Relaxed structures: Pt3Zn2

Films of Pt3Zn2 with (110) faces were cut to different thicknesses. Each has the bulk's composition, and bare surfaces. The in-plane lattice was held at the bulk's, and all atoms relaxed.

Pt3Zn2 (P4/mmm), relaxed in r2SCAN:
{"group": "P4/mmm", "cell": {"a": 2.816, "c": 18.139}, "sites": [["Pt", "1a", 0, 0, 0], ["Pt", "1d", 0.5, 0.5, 0.5], ["Pt", "2g", 0, 0, 0.1953], ["Pt", "2g", 0, 0, 0.3894], ["Zn", "2h", 0.5, 0.5, 0.0978], ["Zn", "2h", 0.5, 0.5, 0.2944]]}

Pt3Zn2 (P4/mmm), relaxed in PBEsol:
{"group": "P4/mmm", "cell": {"a": 2.797, "c": 18.11}, "sites": [["Pt", "1a", 0, 0, 0], ["Pt", "1d", 0.5, 0.5, 0.5], ["Pt", "2g", 0, 0, 0.1956], ["Pt", "2g", 0, 0, 0.3903], ["Zn", "2h", 0.5, 0.5, 0.0979], ["Zn", "2h", 0.5, 0.5, 0.2946]]}

The (110) surface of Pt3Zn2 (P4/mmm), 4.0 Å film, relaxed in r2SCAN:
20
Lattice="18.1375 0 0 0 3.9822 0 0 0 14.986" pbc="T T F"
Zn 5.383 0 6.325
Zn 12.754 0 6.325
Zn 1.843 0 6.455
Zn 16.295 0 6.455
Pt 9.069 0 6.554
Pt 0 1.991 6.609
Pt 3.656 1.991 6.579
Pt 7.067 1.991 6.6
Pt 11.07 1.991 6.6
Pt 14.481 1.991 6.579
Pt 0 0 8.378
Pt 3.656 0 8.407
Pt 7.067 0 8.386
Pt 11.07 0 8.386
Pt 14.481 0 8.407
Pt 9.069 1.991 8.432
Zn 1.843 1.991 8.531
Zn 16.295 1.991 8.531
Zn 5.383 1.991 8.661
Zn 12.754 1.991 8.661

The (110) surface of Pt3Zn2 (P4/mmm), 4.0 Å film, relaxed in PBEsol:
20
Lattice="18.109 0 0 0 3.9562 0 0 0 14.986" pbc="T T F"
Zn 5.383 0 6.334
Zn 12.726 0 6.334
Zn 1.839 0 6.456
Zn 16.27 0 6.456
Pt 9.054 0 6.558
Pt 0 1.978 6.612
Pt 3.656 1.978 6.586
Pt 7.075 1.978 6.601
Pt 11.034 1.978 6.601
Pt 14.453 1.978 6.586
Pt 0 0 8.374
Pt 3.656 0 8.4
Pt 7.075 0 8.385
Pt 11.034 0 8.385
Pt 14.453 0 8.4
Pt 9.054 1.978 8.428
Zn 1.839 1.978 8.53
Zn 16.27 1.978 8.53
Zn 5.383 1.978 8.652
Zn 12.726 1.978 8.652

The (110) surface of Pt3Zn2 (P4/mmm), 6.0 Å film, relaxed in r2SCAN:
30
Lattice="18.1375 0 0 0 3.9822 0 0 0 16.9721" pbc="T T F"
Zn 1.782 0 6.406
Zn 5.327 0 6.365
Zn 12.81 0 6.365
Zn 16.355 0 6.406
Pt 9.069 0 6.638
Pt 0 1.991 6.588
Pt 3.552 1.991 6.557
Pt 7.075 1.991 6.628
Pt 11.063 1.991 6.628
Pt 14.586 1.991 6.557
Pt 0 0 8.486
Pt 3.524 0 8.486
Pt 6.975 0 8.486
Pt 11.163 0 8.486
Pt 14.614 0 8.486
Zn 1.783 1.991 8.486
Zn 5.275 1.991 8.486
Pt 9.069 1.991 8.486
Zn 12.863 1.991 8.486
Zn 16.354 1.991 8.486
Pt 9.069 0 10.334
Pt 7.075 1.991 10.344
Pt 11.063 1.991 10.344
Pt 0 1.991 10.384
Pt 3.552 1.991 10.415
Pt 14.586 1.991 10.415
Zn 1.782 0 10.566
Zn 5.327 0 10.607
Zn 12.81 0 10.607
Zn 16.355 0 10.566

The (110) surface of Pt3Zn2 (P4/mmm), 6.0 Å film, relaxed in PBEsol:
30
Lattice="18.109 0 0 0 3.9562 0 0 0 16.9721" pbc="T T F"
Zn 1.785 0 6.419
Zn 5.335 0 6.381
Zn 12.774 0 6.381
Zn 16.324 0 6.419
Pt 9.054 0 6.631
Pt 0 1.978 6.603
Pt 3.557 1.978 6.574
Pt 7.088 1.978 6.629
Pt 11.021 1.978 6.629
Pt 14.552 1.978 6.574
Pt 0 0 8.486
Pt 3.535 0 8.486
Pt 7.003 0 8.486
Pt 11.106 0 8.486
Pt 14.574 0 8.486
Zn 1.787 1.978 8.486
Zn 5.291 1.978 8.486
Pt 9.054 1.978 8.486
Zn 12.818 1.978 8.486
Zn 16.322 1.978 8.486
Pt 9.054 0 10.341
Pt 7.088 1.978 10.343
Pt 11.021 1.978 10.343
Pt 0 1.978 10.369
Pt 3.557 1.978 10.398
Pt 14.552 1.978 10.398
Zn 1.785 0 10.553
Zn 5.335 0 10.591
Zn 12.774 0 10.591
Zn 16.324 0 10.553

The (110) surface of Pt3Zn2 (P4/mmm), 7.9 Å film, relaxed in r2SCAN:
40
Lattice="18.1375 0 0 0 3.9822 0 0 0 18.9581" pbc="T T F"
Zn 1.764 0 6.355
Zn 5.335 0 6.373
Zn 12.803 0 6.373
Zn 16.373 0 6.355
Pt 0 1.991 6.538
Pt 3.545 1.991 6.527
Pt 14.593 1.991 6.527
Pt 9.069 0 6.682
Pt 7.073 1.991 6.663
Pt 11.065 1.991 6.663
Pt 0 0 8.479
Pt 3.472 0 8.467
Pt 6.957 0 8.514
Pt 11.181 0 8.514
Pt 14.665 0 8.467
Zn 1.754 1.991 8.458
Zn 5.235 1.991 8.481
Pt 9.069 1.991 8.548
Zn 12.903 1.991 8.481
Zn 16.384 1.991 8.458
Pt 9.069 0 10.41
Pt 6.957 1.991 10.444
Pt 11.181 1.991 10.444
Zn 1.754 0 10.5
Zn 5.235 0 10.477
Zn 12.903 0 10.477
Zn 16.384 0 10.5
Pt 0 1.991 10.479
Pt 3.472 1.991 10.491
Pt 14.665 1.991 10.491
Pt 7.073 0 12.295
Pt 11.065 0 12.295
Pt 9.069 1.991 12.276
Pt 0 0 12.42
Pt 3.545 0 12.432
Pt 14.593 0 12.432
Zn 1.764 1.991 12.603
Zn 5.335 1.991 12.585
Zn 12.803 1.991 12.585
Zn 16.373 1.991 12.603

The (110) surface of Pt3Zn2 (P4/mmm), 7.9 Å film, relaxed in PBEsol:
40
Lattice="18.109 0 0 0 3.9562 0 0 0 18.9581" pbc="T T F"
Zn 1.77 0 6.383
Zn 5.341 0 6.39
Zn 12.768 0 6.39
Zn 16.339 0 6.383
Pt 0 1.978 6.567
Pt 3.552 1.978 6.554
Pt 14.557 1.978 6.554
Pt 9.054 0 6.667
Pt 7.091 1.978 6.666
Pt 11.018 1.978 6.666
Pt 0 0 8.488
Pt 3.491 0 8.478
Pt 6.987 0 8.515
Pt 11.122 0 8.515
Pt 14.618 0 8.478
Zn 1.761 1.978 8.47
Zn 5.256 1.978 8.487
Pt 9.054 1.978 8.543
Zn 12.853 1.978 8.487
Zn 16.348 1.978 8.47
Pt 9.054 0 10.415
Pt 6.987 1.978 10.444
Pt 11.122 1.978 10.444
Zn 1.761 0 10.488
Zn 5.256 0 10.471
Zn 12.853 0 10.471
Zn 16.348 0 10.488
Pt 0 1.978 10.47
Pt 3.491 1.978 10.48
Pt 14.618 1.978 10.48
Pt 7.091 0 12.292
Pt 11.018 0 12.292
Pt 9.054 1.978 12.291
Pt 0 0 12.391
Pt 3.552 0 12.404
Pt 14.557 0 12.404
Zn 1.77 1.978 12.575
Zn 5.341 1.978 12.568
Zn 12.768 1.978 12.568
Zn 16.339 1.978 12.575
